Relaxed structures: Pd5Ni

Films of Pd5Ni with (110) faces were cut to different thicknesses. Each has the bulk's composition, and bare surfaces. Indices refer to the conventional cell of the ordered crystal (P4/mmm). On the cubic axes of the simpler crystal in which Ni and Pd aren't told apart, (110) is of the type {100}. The in-plane lattice was held at the bulk's, and all atoms relaxed.

Pd5Ni (P4/mmm), spin-polarized, relaxed in r2SCAN:
{"group": "P4/mmm", "cell": {"a": 2.756, "c": 11.297}, "sites": [["Ni", "1a", 0, 0, 0], ["Pd", "1d", 0.5, 0.5, 0.5], ["Pd", "2g", 0, 0, 0.3253], ["Pd", "2h", 0.5, 0.5, 0.1483]]}

The (110) surface of Pd5Ni (P4/mmm), 3.8 Å film, spin-polarized, relaxed in r2SCAN:
12
Lattice="11.2969 0 0 0 3.8969 0 0 0 14.9194" pbc="T T F"
Pd 1.674 0 6.487
Pd 5.648 0 6.525
Pd 9.623 0 6.487
Pd 3.681 1.948 6.529
Pd 7.616 1.948 6.529
Ni 0 1.948 6.587
Ni 0 0 8.333
Pd 3.681 0 8.39
Pd 7.616 0 8.39
Pd 1.674 1.948 8.433
Pd 5.648 1.948 8.395
Pd 9.623 1.948 8.433

The (110) surface of Pd5Ni (P4/mmm), 3.8 Å film, spin-polarized, relaxed in PBEsol:
12
Lattice="11.2895 0 0 0 3.848 0 0 0 14.9194" pbc="T T F"
Pd 1.754 0 6.495
Pd 5.645 0 6.513
Pd 9.535 0 6.495
Pd 3.715 1.924 6.527
Pd 7.575 1.924 6.527
Ni 0 1.924 6.7
Ni 0 0 8.22
Pd 3.715 0 8.392
Pd 7.575 0 8.392
Pd 1.754 1.924 8.424
Pd 5.645 1.924 8.406
Pd 9.535 1.924 8.424

The (110) surface of Pd5Ni (P4/mmm), 5.8 Å film, spin-polarized, relaxed in r2SCAN:
18
Lattice="11.2969 0 0 0 3.8969 0 0 0 16.8387" pbc="T T F"
Pd 1.65 0 6.466
Pd 5.648 0 6.525
Pd 9.647 0 6.466
Pd 3.686 1.948 6.505
Pd 7.611 1.948 6.505
Ni 0 1.948 6.592
Ni 0 0 8.419
Pd 3.649 0 8.419
Pd 7.648 0 8.419
Pd 1.703 1.948 8.419
Pd 5.648 1.948 8.419
Pd 9.593 1.948 8.419
Ni 0 1.948 10.247
Pd 5.648 0 10.313
Pd 3.686 1.948 10.334
Pd 7.611 1.948 10.334
Pd 1.65 0 10.372
Pd 9.647 0 10.372

The (110) surface of Pd5Ni (P4/mmm), 5.8 Å film, spin-polarized, relaxed in PBEsol:
18
Lattice="11.2895 0 0 0 3.848 0 0 0 16.8387" pbc="T T F"
Pd 1.686 0 6.513
Pd 5.645 0 6.502
Pd 9.604 0 6.513
Pd 3.714 1.924 6.502
Pd 7.576 1.924 6.502
Ni 0 1.924 6.72
Ni 0 0 8.419
Pd 3.698 0 8.419
Pd 7.591 0 8.419
Pd 1.798 1.924 8.419
Pd 5.645 1.924 8.419
Pd 9.492 1.924 8.419
Ni 0 1.924 10.119
Pd 1.686 0 10.326
Pd 5.645 0 10.337
Pd 9.604 0 10.326
Pd 3.714 1.924 10.337
Pd 7.576 1.924 10.337

The (110) surface of Pd5Ni (P4/mmm), 7.7 Å film, spin-polarized, relaxed in r2SCAN:
24
Lattice="11.2969 0 0 0 3.8969 0 0 0 18.7581" pbc="T T F"
Pd 1.659 0 6.467
Pd 5.648 0 6.483
Pd 9.638 0 6.467
Pd 3.694 1.948 6.49
Pd 7.603 1.948 6.49
Ni 0 1.948 6.581
Ni 0 0 8.421
Pd 3.67 0 8.407
Pd 7.627 0 8.407
Pd 1.694 1.948 8.406
Pd 5.648 1.948 8.417
Pd 9.603 1.948 8.406
Pd 5.648 0 10.341
Ni 0 1.948 10.337
Pd 1.694 0 10.352
Pd 9.603 0 10.352
Pd 3.67 1.948 10.351
Pd 7.627 1.948 10.351
Ni 0 0 12.177
Pd 3.694 0 12.269
Pd 7.603 0 12.269
Pd 1.659 1.948 12.291
Pd 5.648 1.948 12.275
Pd 9.638 1.948 12.291

The (110) surface of Pd5Ni (P4/mmm), 7.7 Å film, spin-polarized, relaxed in PBEsol:
24
Lattice="11.2895 0 0 0 3.848 0 0 0 18.7581" pbc="T T F"
Pd 1.678 0 6.512
Pd 5.645 0 6.497
Pd 9.611 0 6.512
Pd 3.691 1.924 6.509
Pd 7.599 1.924 6.509
Ni 0 1.924 6.691
Ni 0 0 8.439
Pd 3.693 0 8.408
Pd 7.597 0 8.408
Pd 1.746 1.924 8.43
Pd 5.645 1.924 8.411
Pd 9.544 1.924 8.43
Pd 1.746 0 10.328
Pd 5.645 0 10.347
Pd 9.544 0 10.328
Ni 0 1.924 10.319
Pd 3.693 1.924 10.35
Pd 7.597 1.924 10.35
Ni 0 0 12.067
Pd 3.691 0 12.249
Pd 7.599 0 12.249
Pd 1.678 1.924 12.246
Pd 9.611 1.924 12.246
Pd 5.645 1.924 12.261
